Relaxed structures: V3Si

In V3Si, every Si atom was replaced by Ge, Sb or Pb. Each began in the structure of V3Si, and the atoms and the lattice relaxed within its symmetry.

V3Si (Pm-3n), relaxed in rVV10 (VASP):
{"group": "Pm-3n", "cell": {"a": 4.716}, "sites": [["Si", "2a", 0, 0, 0], ["V", "6c", 0, 0.5, 0.25]]}

V3Ge (Pm-3n), relaxed in rVV10 (VASP):
{"group": "Pm-3n", "cell": {"a": 4.792}, "sites": [["Ge", "2a", 0, 0, 0], ["V", "6c", 0, 0.5, 0.25]]}

V3Sb (Pm-3n), relaxed in rVV10 (VASP):
{"group": "Pm-3n", "cell": {"a": 4.959}, "sites": [["Sb", "2a", 0, 0, 0], ["V", "6c", 0, 0.5, 0.25]]}

V3Pb (Pm-3n), relaxed in rVV10 (VASP):
{"group": "Pm-3n", "cell": {"a": 5.052}, "sites": [["Pb", "2a", 0, 0, 0], ["V", "6c", 0, 0.5, 0.25]]}

V3Ge (Pm-3n), held on the lattice of V3Si, spin-polarized, relaxed in r2SCAN (VASP):
{"group": "Pm-3n", "cell": {"a": 4.682}, "sites": [["Ge", "2a", 0, 0, 0], ["V", "6c", 0, 0.5, 0.25]]}

V3Ge (Pm-3n), held on the lattice of V3Si, spin-polarized, relaxed in PBEsol (GPAW):
{"group": "Pm-3n", "cell": {"a": 4.664}, "sites": [["Ge", "2a", 0, 0, 0], ["V", "6c", 0, 0.5, 0.25]]}

V3Ge (Pm-3n), held on the lattice of V3Si, spin-polarized, relaxed in rVV10 (VASP):
{"group": "Pm-3n", "cell": {"a": 4.716}, "sites": [["Ge", "2a", 0, 0, 0], ["V", "6c", 0, 0.5, 0.25]]}
